Relaxed structures: SnGeSi6

The Ge and Sn atoms of SnGeSi6 were arranged in different patterns on the sites that they share. All patterns used one cell of 24 atoms with 6 of these sites, and the atoms and the lattice relaxed.

SnGeSi6 (Cm), relaxed in PBE (GPAW):
{"group": "Cm", "cell": {"a": 7.981, "b": 7.997, "c": 5.657, "beta": 90.16}, "sites": [["Ge", "2a", 0.4999, 0.5, 0.9999], ["Si", "2a", 0.2418, 0, 0.2654], ["Si", "2a", 0.2586, 0.5, 0.2655], ["Si", "4b", 0.0001, 0.2416, 0.7349], ["Si", "4b", 0.2498, 0.25, 0.4999], ["Sn", "2a", 0.4998, 0, 0.9998]]}

SnGeSi6 (Cm), Cm order with 67% unlike pairs, relaxed in PBE (GPAW):
{"group": "Cm", "cell": {"a": 13.863, "b": 7.997, "c": 9.761, "beta": 90.13}, "sites": [["Ge", "2a", 0.1578, 0, 0.334], ["Ge", "2a", 0.3233, 0, 0.6609], ["Ge", "2a", 0.4926, 0.5, 0.0067], ["Si", "2a", 0.1602, 0, 0.0863], ["Si", "2a", 0.1666, 0.5, 0.0688], ["Si", "2a", 0.3257, 0, 0.4121], ["Si", "2a", 0.3335, 0.5, 0.4107], ["Si", "2a", 0.4928, 0, 0.731], ["Si", "2a", 0.4998, 0.5, 0.7581], ["Si", "4b", 0.0696, 0.2386, 0.4218], ["Si", "4b", 0.0745, 0.2453, 0.667], ["Si", "4b", 0.2362, 0.2381, 0.7549], ["Si", "4b", 0.2417, 0.2458, 0.0002], ["Si", "4b", 0.4032, 0.258, 0.0887], ["Si", "4b", 0.408, 0.2505, 0.3337], ["Sn", "2a", 0.1576, 0.5, 0.3326], ["Sn", "2a", 0.3254, 0.5, 0.6729], ["Sn", "2a", 0.4901, 0, 0.9935]]}

SnGeSi6 (Cm), Cm order with 50% unlike pairs, relaxed in PBE (GPAW):
{"group": "Cm", "cell": {"a": 13.869, "b": 7.99, "c": 9.77, "beta": 90.16}, "sites": [["Ge", "2a", 0.3258, 0, 0.6665], ["Ge", "2a", 0.4904, 0, 0.9974], ["Ge", "2a", 0.4916, 0.5, 0.0034], ["Si", "2a", 0.1598, 0.5, 0.0657], ["Si", "2a", 0.1606, 0, 0.0737], ["Si", "2a", 0.3334, 0, 0.4178], ["Si", "2a", 0.3339, 0.5, 0.4025], ["Si", "2a", 0.4922, 0, 0.751], ["Si", "2a", 0.4983, 0.5, 0.7562], ["Si", "4b", 0.0652, 0.2502, 0.4296], ["Si", "4b", 0.0729, 0.2495, 0.6737], ["Si", "4b", 0.2366, 0.2401, 0.7521], ["Si", "4b", 0.2423, 0.2478, 0.9963], ["Si", "4b", 0.4068, 0.2482, 0.0844], ["Si", "4b", 0.409, 0.2476, 0.331], ["Sn", "2a", 0.1564, 0.5, 0.3302], ["Sn", "2a", 0.1579, 0, 0.3367], ["Sn", "2a", 0.3255, 0.5, 0.6648]]}
